Relaxed structures: ZnSnPAs

Biaxial strain was applied to ZnSnPAs in the (001) plane. Positive strain is tensile. Indices refer to the conventional cell of the ordered crystal (I212121). On the tetragonal axes of the simpler crystal in which Zn and Sn aren't told apart, (001) is of the type {001}. The atoms and the rest of the lattice relaxed, so that the only stress is the imposed one.

ZnSnPAs (I212121), +1% biaxial strain in the (001) plane, relaxed in PBE (VASP):
{"group": "I2_12_12_1", "cell": {"a": 5.858, "b": 5.888, "c": 11.587}, "sites": [["As", "4a", 0.2208, 0.5, 0.25], ["P", "4b", 0.25, 0.0157, 0.5], ["Sn", "4c", 0, 0.25, 0.8764], ["Zn", "4c", 0, 0.25, 0.3844]]}

ZnSnPAs (I212121), +2% biaxial strain in the (001) plane, relaxed in PBE (VASP):
{"group": "I2_12_12_1", "cell": {"a": 5.916, "b": 5.946, "c": 11.476}, "sites": [["As", "4a", 0.2221, 0.5, 0.25], ["P", "4b", 0.25, 0.015, 0.5], ["Sn", "4c", 0, 0.25, 0.8765], ["Zn", "4c", 0, 0.25, 0.3844]]}

ZnSnPAs (I212121), +2% biaxial strain in the (001) plane, other dimensions held, relaxed in PBE (VASP):
{"group": "I2_12_12_1", "cell": {"a": 5.916, "b": 5.946, "c": 11.698}, "sites": [["As", "4a", 0.2222, 0.5, 0.25], ["P", "4b", 0.25, 0.0149, 0.5], ["Sn", "4c", 0, 0.25, 0.8766], ["Zn", "4c", 0, 0.25, 0.3842]]}
